Relaxed structures: SnGe

One point defect at a time was put into SnGe: Ge vacancy; Sn-on-Ge antisite; Sn vacancy. The perfect cell has 32 atoms. Its lattice was held, and the atoms relaxed.

A neutral Ge vacancy in SnGe (Pmma), 32-atom cell, relaxed in r2SCAN:
{"group": "Fmm2", "cell": {"a": 17.261, "b": 17.357, "c": 12.336}, "sites": [["Ge", "4a", 0, 0, 0.8807], ["Ge", "8b", 0.25, 0.25, 0.3833], ["Ge", "8c", 0, 0.2442, 0.3787], ["Ge", "8d", 0.1216, 0, 0.9946], ["Ge", "8d", 0.1218, 0, 0.4701], ["Ge", "8d", 0.2462, 0, 0.8844], ["Ge", "16e", 0.1228, 0.2492, 0.9931], ["Sn", "8c", 0, 0.0975, 0.291], ["Sn", "8c", 0, 0.1267, 0.7545], ["Sn", "16e", 0.1161, 0.1238, 0.1223], ["Sn", "16e", 0.1257, 0.1212, 0.6078], ["Sn", "16e", 0.249, 0.124, 0.2575]]}

A neutral Ge vacancy in SnGe (Pmma), 32-atom cell, relaxed in PBE:
{"group": "Fmm2", "cell": {"a": 17.496, "b": 17.61, "c": 12.516}, "sites": [["Ge", "4a", 0, 0, 0.8803], ["Ge", "8b", 0.25, 0.25, 0.3829], ["Ge", "8c", 0, 0.2442, 0.3781], ["Ge", "8d", 0.1203, 0, 0.4688], ["Ge", "8d", 0.1215, 0, 0.9947], ["Ge", "8d", 0.2468, 0, 0.885], ["Ge", "16e", 0.1227, 0.2493, 0.9927], ["Sn", "8c", 0, 0.0957, 0.2953], ["Sn", "8c", 0, 0.1267, 0.7541], ["Sn", "16e", 0.1141, 0.124, 0.1224], ["Sn", "16e", 0.1261, 0.121, 0.6074], ["Sn", "16e", 0.2481, 0.1238, 0.2573]]}

A neutral Sn-on-Ge antisite in SnGe (Pmma), 32-atom cell, relaxed in r2SCAN:
{"group": "Fmm2", "cell": {"a": 17.261, "b": 17.357, "c": 12.336}, "sites": [["Ge", "4a", 0, 0, 0.8827], ["Ge", "8b", 0.25, 0.25, 0.3828], ["Ge", "8c", 0, 0.2475, 0.8827], ["Ge", "8d", 0.1235, 0, 0.9925], ["Ge", "8d", 0.1321, 0, 0.4974], ["Ge", "8d", 0.2472, 0, 0.8833], ["Ge", "16e", 0.1256, 0.25, 0.4913], ["Sn", "4a", 0, 0, 0.3826], ["Sn", "8c", 0, 0.1236, 0.758], ["Sn", "8c", 0, 0.1318, 0.2532], ["Sn", "16e", 0.126, 0.1257, 0.1148], ["Sn", "16e", 0.1262, 0.1259, 0.6174], ["Sn", "16e", 0.2496, 0.1253, 0.2601]]}

A neutral Sn-on-Ge antisite in SnGe (Pmma), 32-atom cell, relaxed in PBE:
{"group": "Fmm2", "cell": {"a": 17.496, "b": 17.61, "c": 12.516}, "sites": [["Ge", "4a", 0, 0, 0.8825], ["Ge", "8b", 0.25, 0.25, 0.3829], ["Ge", "8c", 0, 0.2475, 0.8828], ["Ge", "8d", 0.1235, 0, 0.9925], ["Ge", "8d", 0.1319, 0, 0.4975], ["Ge", "8d", 0.2472, 0, 0.8832], ["Ge", "16e", 0.1256, 0.2499, 0.4913], ["Sn", "4a", 0, 0, 0.3825], ["Sn", "8c", 0, 0.1237, 0.758], ["Sn", "8c", 0, 0.1318, 0.2533], ["Sn", "16e", 0.1261, 0.1257, 0.1148], ["Sn", "16e", 0.1262, 0.1259, 0.6174], ["Sn", "16e", 0.2496, 0.1253, 0.2601]]}

A neutral Sn vacancy in SnGe (Pmma), 32-atom cell, relaxed in r2SCAN:
{"group": "Fmm2", "cell": {"a": 17.261, "b": 17.357, "c": 12.336}, "sites": [["Ge", "8c", 0, 0.1039, 0.4994], ["Ge", "8c", 0, 0.1286, 0.9971], ["Ge", "16e", 0.1225, 0.1225, 0.8838], ["Ge", "16e", 0.1228, 0.1239, 0.3827], ["Ge", "16e", 0.2481, 0.1236, 0.4898], ["Sn", "4a", 0, 0, 0.1196], ["Sn", "8b", 0.25, 0.25, 0.1146], ["Sn", "8c", 0, 0.2391, 0.6113], ["Sn", "8d", 0.0915, 0, 0.7532], ["Sn", "8d", 0.1341, 0, 0.2555], ["Sn", "8d", 0.2322, 0, 0.6177], ["Sn", "16e", 0.1232, 0.2485, 0.7603]]}

A neutral Sn vacancy in SnGe (Pmma), 32-atom cell, relaxed in PBE:
{"group": "Fmm2", "cell": {"a": 17.496, "b": 17.61, "c": 12.516}, "sites": [["Ge", "8c", 0, 0.1024, 0.5036], ["Ge", "8c", 0, 0.1276, 0.9958], ["Ge", "16e", 0.1224, 0.1236, 0.3847], ["Ge", "16e", 0.1224, 0.122, 0.8822], ["Ge", "16e", 0.2485, 0.1236, 0.4894], ["Sn", "4a", 0, 0, 0.1198], ["Sn", "8b", 0.25, 0.25, 0.1146], ["Sn", "8c", 0, 0.2401, 0.6097], ["Sn", "8d", 0.0917, 0, 0.7496], ["Sn", "8d", 0.1335, 0, 0.2569], ["Sn", "8d", 0.2338, 0, 0.6173], ["Sn", "16e", 0.1226, 0.2492, 0.7609]]}
